Relaxed structures from a DFT study of Hf on In's site in In2O3 (Ia-3)

They can include metastable forms and reference structures, such as a clean host or a free molecule. Learned potentials proposed many of the starting structures, and made any amorphous part.

A periodic cell (HfIn31O48, charge +1), relaxed in r2SCAN:
80
Lattice="0 0 -10.1568 0 10.1568 0 10.1568 0 0" pbc="T T T"
In 2.548 2.894 -10.144
O 8.769 8.855 -9.277
O 3.671 1.349 -9.193
O 6.509 3.743 -9.187
O 1.416 6.456 -9.187
O 9.274 1.387 -8.857
O 0.965 3.672 -8.81
O 6.043 6.514 -8.823
O 4.082 8.741 -8.814
O 1.3 9.274 -8.772
O 6.455 0.972 -8.742
O 3.738 4.119 -8.728
O 8.809 6.073 -8.744
In 5.084 2.55 -7.958
In 0 7.605 -7.956
In 2.893 0.015 -7.609
In 2.2 5.085 -7.609
In 7.272 5.09 -7.617
In 7.953 10.155 -7.607
In 0.014 2.55 -7.264
In 5.064 7.614 -7.276
O 1.348 0.966 -6.487
O 8.819 4.113 -6.516
O 3.734 6.051 -6.5
O 9.183 8.739 -6.457
O 6.412 9.184 -6.513
O 4.117 1.43 -6.42
O 6.05 3.659 -6.424
O 0.971 6.51 -6.416
O 8.741 1.345 -6.076
O 6.496 6.421 -6.054
O 1.43 3.739 -6.04
O 3.642 8.82 -6.046
In 5.077 0 -5.081
In 10.156 -0.001 -5.081
In 2.548 2.202 -5.074
In 7.614 2.883 -5.092
In 5.077 5.077 -5.081
In 10.155 5.079 -5.081
In 2.541 7.273 -5.069
In 7.605 7.954 -5.087
O 6.513 1.336 -4.115
O 3.658 3.735 -4.108
O 8.724 6.417 -4.122
O 1.414 8.81 -4.086
O 0.971 1.417 -3.704
O 9.183 3.646 -3.745
O 6.42 4.105 -3.663
O 4.104 6.497 -3.738
O 6.037 8.726 -3.741
O 8.806 9.19 -3.674
O 3.741 0.972 -3.649
O 1.335 6.044 -3.645
In 5.089 2.542 -2.886
In 10.14 7.606 -2.897
In 2.201 0 -2.555
In 7.954 5.072 -2.554
In 7.261 10.141 -2.552
In 2.882 5.066 -2.545
In 10.155 2.552 -2.205
In 5.071 7.606 -2.205
O 8.854 0.883 -1.389
O 1.345 4.084 -1.418
O 6.417 6.037 -1.434
O 9.19 6.484 -1.351
O 3.701 9.184 -1.421
O 6.072 1.415 -1.349
O 4.111 3.642 -1.339
O 0.882 8.77 -1.304
O 8.738 3.702 -0.975
O 3.646 6.413 -0.975
O 6.484 8.808 -0.968
O 1.386 1.302 -0.885
Hf -0.001 0 -0.002
In 5.077 0 -0.003
In 7.604 2.203 -0.002
In 5.077 5.078 -0.003
In 10.156 5.078 -0.003
In 7.606 7.262 -0.018
In 2.551 7.953 -0.004

A periodic cell (HfIn31O48, charge +1), relaxed in r2SCAN:
80
Lattice="0 0 -10.1568 0 10.1568 0 10.1568 0 0" pbc="T T T"
O 6.504 3.734 -9.186
O 1.422 6.449 -9.182
O 8.751 8.814 -9.187
O 3.578 1.276 -9.111
O 9.183 1.419 -8.819
O 0.969 3.663 -8.816
O 6.043 6.503 -8.83
O 4.071 8.759 -8.786
O 6.396 0.97 -8.733
O 3.738 4.082 -8.732
O 8.813 6.045 -8.736
O 1.379 9.246 -8.681
In 5.094 2.554 -7.951
In 10.142 7.607 -7.954
In 7.956 -0.001 -7.62
In 2.198 5.078 -7.62
In 7.278 5.078 -7.62
Hf 2.89 10.156 -7.62
In 10.143 2.548 -7.285
In 5.093 7.601 -7.29
O 1.38 0.911 -6.559
O 4.072 1.396 -6.455
O 8.813 4.11 -6.503
O 3.738 6.074 -6.508
O 6.395 9.186 -6.508
O 6.042 3.651 -6.409
O 0.969 6.492 -6.424
O 9.182 8.736 -6.421
O 8.752 1.341 -6.053
O 1.423 3.707 -6.058
O 6.505 6.421 -6.054
O 3.578 8.88 -6.13
In 5.091 0.006 -5.073
In 2.54 2.208 -5.059
In 7.627 2.886 -5.075
In 0 5.073 -5.078
In 5.086 5.09 -5.072
In 2.528 7.271 -5.083
In 7.618 7.955 -5.075
In 10.145 10.151 -5.071
O 6.507 1.344 -4.115
O 3.662 3.744 -4.111
O 8.734 6.418 -4.113
O 1.431 8.816 -4.112
O 0.973 1.419 -3.755
O 3.742 0.965 -3.672
O 9.195 3.651 -3.74
O 6.423 4.112 -3.654
O 1.34 6.044 -3.657
O 4.102 6.52 -3.748
O 6.037 8.732 -3.745
O 8.813 9.181 -3.65
In 5.087 2.546 -2.885
In 0.002 7.612 -2.883
In 2.201 -0.001 -2.542
In 7.274 -0.001 -2.541
In 2.879 5.078 -2.542
In 7.967 5.077 -2.541
In 0.001 2.543 -2.201
In 5.087 7.609 -2.198
O 8.814 0.974 -1.433
O 1.34 4.112 -1.426
O 6.424 6.043 -1.429
O 3.742 9.191 -1.412
O 6.037 1.422 -1.338
O 4.102 3.635 -1.335
O 9.194 6.505 -1.343
O 0.973 8.736 -1.328
O 1.433 1.339 -0.971
O 8.734 3.738 -0.97
O 3.662 6.411 -0.972
O 6.507 8.811 -0.968
In 10.145 0.004 -0.013
In 7.618 2.201 -0.008
In 2.528 2.886 -0.001
In -0.001 5.082 -0.005
In 5.086 5.065 -0.011
In 7.626 7.269 -0.007
In 2.54 7.947 -0.025
In 5.09 10.149 -0.011

A periodic cell (HfIn63O96, charge +1), relaxed in r2SCAN:
160
Lattice="-10.1568 -10.1568 0 -10.1568 0 -10.1568 0 -10.1568 -10.1568" pbc="T T T"
O -11.558 -11.501 -19.342
O -14.27 -13.816 -18.974
O -16.579 -16.247 -18.89
In -13.041 -15.233 -17.77
In -12.355 -10.156 -17.774
In -15.241 -12.697 -17.434
In -10.17 -7.613 -17.44
O -16.58 -14.277 -16.663
O -13.892 -11.127 -16.661
O -8.775 -9.247 -16.718
O -16.247 -18.921 -16.615
O -14.274 -16.668 -16.567
O -11.12 -11.575 -16.576
O -18.899 -16.613 -16.212
O -13.814 -13.894 -16.205
O -11.558 -8.812 -16.206
In -15.229 -20.305 -15.227
In -12.692 -17.43 -15.232
In -15.234 -15.23 -15.23
In -10.158 -15.235 -15.234
In -17.779 -13.042 -15.236
In -12.699 -12.354 -15.234
In -10.164 -10.16 -15.231
In -7.622 -7.951 -15.218
O -13.816 -18.971 -14.27
O -16.659 -16.577 -14.269
O -11.582 -13.892 -14.268
O -8.725 -11.491 -14.277
O -13.809 -8.815 -14.265
O -11.125 -16.66 -13.895
O -16.209 -13.811 -13.892
O -14.267 -11.58 -13.892
O -9.188 -8.733 -13.917
O -11.128 -6.507 -13.897
O -13.894 -16.203 -13.81
O -18.977 -14.269 -13.811
O -8.818 -14.261 -13.811
O -11.497 -11.124 -13.811
O -6.423 -9.19 -13.831
In -15.232 -17.769 -13.037
In -10.159 -12.696 -13.039
In -17.437 -15.236 -12.697
In -12.351 -15.235 -12.696
In -13.042 -10.156 -12.697
In -7.962 -10.158 -12.696
In -2.884 -10.157 -12.694
In -12.356 -5.079 -12.696
In -10.158 -17.772 -12.353
In -15.233 -12.7 -12.356
In -5.082 -12.697 -12.35
In -10.16 -7.615 -12.356
O -11.497 -19.344 -11.581
O -8.818 -16.207 -11.581
O -13.894 -14.266 -11.583
O -16.58 -11.123 -11.561
O -6.42 -11.125 -11.586
O -11.505 -9.183 -11.585
O -8.821 -6.043 -11.581
O -11.125 -13.81 -11.498
O -19.344 -11.578 -11.475
O -9.19 -11.578 -11.502
O -14.284 -8.733 -11.487
O -4.111 -8.732 -11.5
O -6.053 -6.504 -11.501
O -11.127 -3.65 -11.496
O -11.582 -16.577 -11.124
O -16.66 -13.894 -11.124
O -6.506 -13.902 -11.128
O -13.817 -11.498 -11.121
O -3.652 -11.498 -11.126
O -8.739 -8.812 -11.136
O -11.586 -6.417 -11.127
In -7.63 -17.435 -10.156
In -10.158 -15.234 -10.158
In -12.692 -13.039 -10.161
In -17.778 -12.363 -10.175
In -7.622 -12.355 -10.158
In -15.23 -10.164 -10.165
In -10.164 -10.156 -10.159
In -5.081 -10.155 -10.155
In -0.008 -10.153 -10.161
In -12.7 -7.957 -10.161
In -2.542 -7.958 -10.158
In -7.623 -7.271 -10.155
In -10.161 -5.073 -10.158
In -5.077 -5.084 -10.163
In -12.698 -2.883 -10.157
O -8.729 -13.901 -9.184
O -11.592 -11.494 -9.184
O -6.507 -8.811 -9.188
O -13.814 -6.423 -9.182
O -3.656 -6.418 -9.187
O -8.741 -3.7 -9.18
O -16.743 -8.888 -9.104
O -9.189 -16.666 -8.815
O -14.274 -13.801 -8.826
O -16.246 -11.551 -8.778
O -6.051 -11.582 -8.819
O -11.144 -8.73 -8.817
O -0.964 -8.738 -8.816
O -9.192 -6.488 -8.815
O -11.501 -14.267 -8.733
O -8.824 -11.127 -8.734
O -13.93 -9.189 -8.729
O -3.735 -9.185 -8.732
O -6.423 -6.036 -8.729
O -11.501 -4.107 -8.729
O -8.774 -0.911 -8.676
In -10.162 -12.698 -7.959
In -15.223 -7.605 -7.95
In -5.083 -7.616 -7.958
In -10.17 -2.543 -7.953
In -7.962 -15.244 -7.618
Hf -17.431 -10.158 -7.618
In -12.364 -10.156 -7.617
In -7.281 -10.156 -7.619
In -7.962 -5.069 -7.617
In -2.884 -5.079 -7.622
In -10.162 -7.616 -7.277
In -5.067 -2.553 -7.285
O -13.93 -11.125 -6.507
O -8.824 -9.186 -6.501
O -11.501 -6.047 -6.502
O -1.344 -6.05 -6.506
O -6.422 -4.068 -6.501
O -9.192 -13.824 -6.42
O -11.143 -11.583 -6.418
O -6.053 -8.732 -6.418
O -4.114 -6.495 -6.419
O -9.189 -3.646 -6.419
O -8.73 -6.412 -6.051
O -3.658 -3.732 -6.052
O -6.586 -1.27 -6.131
O -6.508 -11.502 -6.049
O -11.593 -8.82 -6.05
In -12.699 -12.356 -5.074
In -10.164 -10.157 -5.076
In -5.082 -10.158 -5.081
In -7.622 -7.958 -5.078
In -2.542 -7.273 -5.079
In -5.081 -5.072 -5.077
In -0.005 -5.083 -5.077
In -7.629 -2.878 -5.078
O -8.738 -11.5 -4.099
O -6.505 -6.412 -4.109
O -1.428 -3.74 -4.108
O -9.19 -8.733 -3.733
O -3.743 -6.045 -3.654
O -6.056 -3.635 -3.749
O -4.125 -1.422 -3.747
O -11.504 -11.129 -3.65
O -6.421 -9.188 -3.65
In -10.161 -12.697 -2.878
In -5.082 -7.616 -2.886
In -7.962 -10.155 -2.54
In -7.279 -5.079 -2.54
O -3.743 -4.111 -1.425
O -6.057 -6.523 -1.33
O -8.726 -8.821 -0.959
In -5.082 -5.084 -0.002

A periodic cell (HfIn31O48, charge +1), relaxed in HSE06:
80
Lattice="0 0 -10.1568 0 10.1568 0 10.1568 0 0" pbc="T T T"
O 6.502 3.735 -9.185
O 1.419 6.448 -9.18
O 8.752 8.812 -9.185
O 3.589 1.28 -9.115
O 9.178 1.42 -8.817
O 0.971 3.667 -8.815
O 6.047 6.5 -8.827
O 4.077 8.755 -8.788
O 6.397 0.971 -8.735
O 3.736 4.08 -8.735
O 8.812 6.049 -8.739
O 1.375 9.238 -8.689
In 5.095 2.558 -7.952
In 10.144 7.609 -7.955
Hf 2.883 0 -7.62
In 7.958 -0.001 -7.62
In 2.199 5.078 -7.62
In 7.279 5.078 -7.62
In 10.145 2.546 -7.284
In 5.096 7.597 -7.288
O 1.376 0.918 -6.55
O 4.078 1.399 -6.452
O 8.812 4.106 -6.501
O 3.737 6.075 -6.505
O 6.396 9.184 -6.505
O 6.046 3.655 -6.413
O 0.971 6.488 -6.425
O 9.177 8.736 -6.422
O 8.753 1.343 -6.054
O 1.42 3.708 -6.059
O 6.503 6.42 -6.055
O 3.588 8.876 -6.126
In 5.094 0.008 -5.068
In 2.537 2.208 -5.059
In 7.625 2.886 -5.075
In 5.084 5.086 -5.073
In 10.155 5.073 -5.077
In 2.528 7.271 -5.082
In 7.618 7.953 -5.074
In 10.147 10.15 -5.074
O 6.506 1.346 -4.109
O 3.661 3.742 -4.107
O 8.736 6.418 -4.11
O 1.428 8.813 -4.108
O 0.974 1.416 -3.753
O 3.739 0.969 -3.675
O 9.19 3.654 -3.738
O 6.422 4.109 -3.656
O 1.341 6.046 -3.661
O 4.1 6.515 -3.748
O 6.042 8.737 -3.743
O 8.814 9.18 -3.655
In 5.085 2.546 -2.883
In 0 7.613 -2.882
In 2.2 -0.001 -2.542
In 2.879 5.078 -2.542
In 7.965 5.078 -2.542
In 7.279 10.156 -2.541
In 0.001 2.543 -2.201
In 5.086 7.609 -2.201
O 8.814 0.976 -1.428
O 1.342 4.109 -1.422
O 6.423 6.047 -1.426
O 3.739 9.187 -1.41
O 6.043 1.419 -1.341
O 4.1 3.64 -1.335
O 9.191 6.502 -1.345
O 0.974 8.739 -1.331
O 1.429 1.342 -0.975
O 8.736 3.737 -0.974
O 3.662 6.414 -0.976
O 6.505 8.809 -0.973
In 10.148 0.005 -0.009
In 7.618 2.202 -0.008
In 2.528 2.884 -0.001
In 5.084 5.069 -0.011
In 10.155 5.082 -0.006
In 7.625 7.27 -0.008
In 2.536 7.947 -0.025
In 5.093 10.148 -0.016

A periodic cell (HfIn31O48, net moment 1 μB), relaxed in HSE06:
80
Lattice="0 0 -10.1568 0 10.1568 0 10.1568 0 0" pbc="T T T"
O 6.5 3.733 -9.189
O 1.416 6.447 -9.182
O 8.75 8.81 -9.188
O 3.582 1.279 -9.122
O 9.174 1.415 -8.822
O 0.966 3.663 -8.819
O 6.043 6.499 -8.834
O 4.073 8.75 -8.796
O 6.391 0.971 -8.738
O 3.734 4.077 -8.738
O 8.807 6.043 -8.743
O 1.369 9.236 -8.691
In 5.094 2.556 -7.953
In 10.134 7.6 -7.955
In 2.195 5.075 -7.623
In 7.275 5.074 -7.624
Hf 2.886 10.154 -7.624
In 7.951 10.154 -7.623
In 10.135 2.549 -7.291
In 5.093 7.594 -7.295
O 1.368 0.916 -6.556
O 4.073 1.402 -6.452
O 8.807 4.106 -6.504
O 3.734 6.074 -6.509
O 6.391 9.18 -6.508
O 6.042 3.651 -6.413
O 0.966 6.485 -6.428
O 9.174 8.734 -6.425
O 8.751 1.339 -6.057
O 1.416 3.704 -6.064
O 6.5 6.416 -6.06
O 3.581 8.87 -6.127
In 5.09 0.005 -5.072
In 2.536 2.21 -5.058
In 7.623 2.883 -5.078
In 5.082 5.086 -5.075
In 10.151 5.071 -5.081
In 2.522 7.264 -5.083
In 7.614 7.949 -5.078
In 10.139 10.147 -5.071
O 6.502 1.343 -4.114
O 3.66 3.741 -4.11
O 8.731 6.415 -4.113
O 1.424 8.811 -4.112
O 0.971 1.415 -3.758
O 4.095 6.513 -3.751
O 3.737 0.965 -3.677
O 9.187 3.651 -3.743
O 6.42 4.106 -3.66
O 1.334 6.043 -3.661
O 6.038 8.731 -3.747
O 8.809 9.174 -3.654
In 5.083 2.544 -2.887
In 10.153 7.609 -2.884
In 2.872 5.075 -2.545
In 7.962 5.075 -2.545
In 2.197 10.152 -2.546
In 7.273 10.153 -2.545
In 10.153 2.541 -2.206
In 5.083 7.605 -2.204
O 8.808 0.976 -1.435
O 1.334 4.108 -1.428
O 6.42 6.043 -1.432
O 3.738 9.184 -1.416
O 6.037 1.417 -1.344
O 4.095 3.636 -1.34
O 9.188 6.5 -1.347
O 0.971 8.736 -1.331
O 1.426 1.339 -0.98
O 8.731 3.736 -0.978
O 3.661 6.408 -0.979
O 6.503 8.807 -0.975
In 10.139 0.003 -0.019
In 7.614 2.2 -0.013
In 2.522 2.886 -0.007
In 5.083 5.063 -0.016
In 10.151 5.079 -0.009
In 7.623 7.267 -0.012
In 2.536 7.939 -0.033
In 5.091 10.145 -0.019

A periodic cell (HfIn31O48, charge +1), relaxed in DD-RSH-CAM:
80
Lattice="0 0 -10.1568 0 10.1568 0 10.1568 0 0" pbc="T T T"
O 6.495 3.732 -9.183
O 1.413 6.452 -9.18
O 8.759 8.809 -9.184
O 3.598 1.284 -9.113
O 9.175 1.415 -8.813
O 0.972 3.674 -8.811
O 6.048 6.494 -8.822
O 4.078 8.761 -8.786
O 6.401 0.973 -8.742
O 3.731 4.078 -8.741
O 8.807 6.051 -8.745
O 1.381 9.236 -8.696
In 5.096 2.559 -7.955
In 10.143 7.607 -7.956
Hf 2.887 0 -7.62
In 7.961 -0.001 -7.62
In 2.196 5.078 -7.62
In 7.278 5.078 -7.62
In 10.144 2.548 -7.284
In 5.097 7.596 -7.285
O 1.382 0.92 -6.542
O 4.079 1.394 -6.455
O 8.808 4.104 -6.495
O 3.732 6.077 -6.499
O 6.401 9.182 -6.498
O 6.048 3.661 -6.418
O 0.972 6.481 -6.429
O 9.175 8.741 -6.426
O 8.76 1.347 -6.056
O 1.413 3.704 -6.06
O 6.496 6.423 -6.056
O 3.597 8.872 -6.127
In 5.096 0.009 -5.065
In 2.536 2.207 -5.057
In 7.625 2.888 -5.075
In 5.084 5.085 -5.073
In 10.153 5.073 -5.077
In 2.526 7.268 -5.082
In 7.618 7.954 -5.074
In 10.147 10.149 -5.074
O 6.5 1.35 -4.107
O 3.667 3.737 -4.104
O 8.742 6.422 -4.107
O 1.422 8.807 -4.105
O 3.735 0.971 -3.681
O 0.975 1.409 -3.749
O 9.187 3.66 -3.734
O 6.426 4.106 -3.662
O 1.344 6.048 -3.666
O 4.098 6.508 -3.745
O 6.045 8.743 -3.738
O 8.81 9.178 -3.662
In 5.085 2.546 -2.884
In -0.001 7.612 -2.883
In 2.198 -0.001 -2.542
In 2.879 5.078 -2.542
In 7.965 5.078 -2.542
In 7.279 10.156 -2.541
In 0 2.543 -2.2
In 5.086 7.609 -2.2
O 8.81 0.978 -1.421
O 1.345 4.108 -1.416
O 6.426 6.049 -1.42
O 3.735 9.184 -1.403
O 6.046 1.413 -1.346
O 4.098 3.647 -1.339
O 9.188 6.495 -1.349
O 0.975 8.746 -1.334
O 1.422 1.347 -0.978
O 8.741 3.733 -0.976
O 3.667 6.419 -0.979
O 6.499 8.805 -0.976
In 10.148 0.006 -0.009
In 7.618 2.201 -0.008
In 2.526 2.888 -0.002
In 5.083 5.07 -0.01
In 10.153 5.082 -0.006
In 7.626 7.268 -0.008
In 2.535 7.948 -0.026
In 5.096 10.147 -0.018

A periodic cell (HfIn31O48, net moment 1 μB), relaxed in DD-RSH-CAM:
80
Lattice="0 0 -10.1568 0 10.1568 0 10.1568 0 0" pbc="T T T"
O 6.492 3.73 -9.187
O 1.409 6.45 -9.181
O 8.758 8.806 -9.187
O 3.589 1.279 -9.116
O 9.171 1.412 -8.817
O 0.967 3.67 -8.816
O 6.045 6.493 -8.826
O 4.073 8.76 -8.789
O 6.396 0.972 -8.744
O 3.728 4.075 -8.744
O 8.804 6.048 -8.749
O 1.379 9.235 -8.697
In 5.092 2.556 -7.959
In 10.139 7.604 -7.958
In 2.194 5.075 -7.623
In 7.275 5.075 -7.624
Hf 2.884 10.154 -7.624
In 7.956 10.153 -7.624
In 10.14 2.545 -7.288
In 5.092 7.594 -7.289
O 1.379 0.916 -6.55
O 4.073 1.391 -6.459
O 8.804 4.1 -6.5
O 3.728 6.076 -6.503
O 6.396 9.179 -6.501
O 6.044 3.656 -6.422
O 0.967 6.478 -6.431
O 9.171 8.737 -6.429
O 8.758 1.343 -6.059
O 1.41 3.701 -6.064
O 6.493 6.419 -6.062
O 3.588 8.87 -6.134
In 5.091 0.004 -5.07
In 2.532 2.206 -5.061
In 7.621 2.882 -5.079
In 5.08 5.083 -5.077
In 10.149 5.069 -5.08
In 2.522 7.266 -5.085
In 7.613 7.95 -5.078
In 10.144 10.146 -5.077
O 6.495 1.346 -4.111
O 3.663 3.734 -4.108
O 8.737 6.419 -4.111
O 1.417 8.806 -4.109
O 0.973 1.407 -3.754
O 3.732 0.968 -3.685
O 9.183 3.657 -3.739
O 6.422 4.102 -3.667
O 1.34 6.046 -3.669
O 4.093 6.505 -3.749
O 6.042 8.739 -3.742
O 8.807 9.175 -3.665
In 5.081 2.543 -2.886
In 10.152 7.61 -2.885
In 2.875 5.075 -2.545
In 7.959 5.075 -2.546
In 2.196 10.153 -2.545
In 7.275 10.153 -2.545
In 10.153 2.54 -2.205
In 5.082 7.606 -2.205
O 8.807 0.976 -1.425
O 1.34 4.105 -1.419
O 6.421 6.046 -1.424
O 9.183 6.494 -1.351
O 3.732 9.181 -1.408
O 6.041 1.409 -1.349
O 4.093 3.644 -1.342
O 0.973 8.743 -1.336
O 1.418 1.344 -0.982
O 8.737 3.731 -0.981
O 3.664 6.415 -0.981
O 6.495 8.804 -0.978
In 10.145 0.003 -0.013
In 7.614 2.199 -0.012
In 2.522 2.884 -0.005
In 5.08 5.067 -0.014
In 10.149 5.08 -0.01
In 7.621 7.267 -0.011
In 2.532 7.944 -0.029
In 5.091 10.145 -0.021
